Computed properties of LiO3Cl (Pnma)

LiO3Cl was derived from KO3Cl (Pnma) by replacing K by Li.

Method
Structure relaxed by PBEsol in the program VASP. Also run on that structure: the hybrid PBE0@PBE (GPAW). Relaxed separately: the machine-learned potential MACE-MPA-0.

Computing times, on virtual CPUs of a shared server
Method | k-points | One run
PBEsol (VASP) | 2×4×5 | not given
r2SCAN (VASP) | 2×4×5 | not given
PBE0@PBE (GPAW) | 1×2×3 | 1.9 min on 4 CPUs
MACE-MPA-0 | n/a | under 1 s on 1 CPU
One run is the wall time to compute the 20-atom cell from scratch, at fixed geometry with those k-points, plus any analysis of its bands, orbitals and charges, which differs between methods.

An atom moved by 1.0 Å as the cell relaxed, so its bonds may not be those that it was built with. The cell's proportions changed by 83% as it relaxed. A machine-learned potential finds that this structure, once disturbed, distorts and gains at least 21 meV per atom. Relaxed with PBEsol (ABINIT) in place of PBEsol (VASP), this cell has proportions that differ by 3%, so its geometry is uncertain.

Structure
data_LiO3Cl
_symmetry_space_group_name_H-M 'Pnma'
_symmetry_Int_Tables_number 62
_cell_length_a 8.02
_cell_length_b 5.847
_cell_length_c 5.083
_cell_angle_alpha 90
_cell_angle_beta 90
_cell_angle_gamma 90
loop_
_atom_site_label
_atom_site_fract_x
_atom_site_fract_y
_atom_site_fract_z
O1 0.3363 0.05 0.3606
O2 0.0516 0.75 0.4781
Cl1 0.4408 0.25 0.2715
Li1 0.198 0.25 0.6669

Stability
At 0 K, PBEsol finds no imaginary vibration at the zone centre, though MACE-MPA-0 finds a vibration that is very soft or unstable.

Properties
Band gap (eV): PBEsol gives 4.83, PBE0@PBE gives 7.39
Formation energy (eV/atom): PBEsol gives −0.785, MACE-MPA-0 gives −0.845
Volume per atom (Å³): PBEsol gives 11.92, MACE-MPA-0 gives 12.90
Mean static permittivity: PBEsol gives 6.7
Bulk modulus (GPa): PBEsol gives 19

In PBEsol the gap is direct; the valence edge is mainly O p; the conduction edge is mainly O p and Cl p. In ABINIT, PBEsol gives a volume per atom of 12.24 Å³.